Computed properties of LiScIrAs (F-43m)

This crystal was built from LiScIrSb (F-43m) by replacing Sb by As.

How was it computed?
The geometry is from r2SCAN (VASP, 520 eV cutoff) under symmetry constraints. Single-point runs followed with RPA@r2SCAN (VASP). Values from PBEsol (Quantum ESPRESSO) and the machine-learned potential MACE-MPA-0 follow a separate relaxation.

Computing times, on virtual CPUs of a shared Intel Xeon server
Method | k-points | One run
r2SCAN (VASP) | 9×9×9 | not given
PBEsol (Quantum ESPRESSO) | 9×9×9 | 74 s on 1 CPU
MS2 (VASP) | 9×9×9 | not given
HSE06 (VASP) | 8×8×8 | not given
RPA@r2SCAN (VASP) | n/a | not given
MACE-MPA-0 | n/a | under 1 s on 1 CPU
One run is the wall time to compute the 4-atom cell from scratch, at fixed geometry with those k-points, plus any analysis of its bands, orbitals and charges, which differs between methods. HSE06 (VASP) takes its exact exchange from every second k-point along each axis. The RPA's time for a cell covers about twenty starts of its program, on the primitive cell and several k-meshes, which count as one run.

The RPA's numerical error is about 5 meV per atom in a crystal with a clear gap and 15 in one without, or at times three times that, so it doesn't resolve smaller differences. The density of states is a broadened average over interpolated bands, and can be 20% or more from the value at the Fermi level itself.

What does the calculation predict?
Property | r2SCAN | PBEsol | RPA@r2SCAN | MACE-MPA-0
Formation energy (eV/atom) | −0.856 | −0.764 | −0.768 | −0.713
Volume per atom (Å³) | 14.94 | 14.66 | n/a | 15.21
Bulk modulus (GPa) | n/a | 132 | n/a | 160
Density of states at E_F (states/eV per atom) | 0.05 | 0.08 | n/a | n/a
Shear modulus (GPa) | n/a | 56 | n/a | 44
Debye temperature from elasticity (K) | n/a | 339 | n/a | 305
Highest phonon at Γ (cm⁻¹) | n/a | 378 | n/a | 332

It has no band gap in r2SCAN.

What is known of its stability?
At 0 K, PBEsol finds no imaginary vibration at the zone centre.

Where are the atoms?
Cubic, F-43m (No. 216), with a = 6.206 Å
Li 4a (0, 0, 0)
Sc 4c (1/4, 1/4, 1/4)
As 4d (1/4, 1/4, 3/4)
Ir 4b (0, 0, 1/2)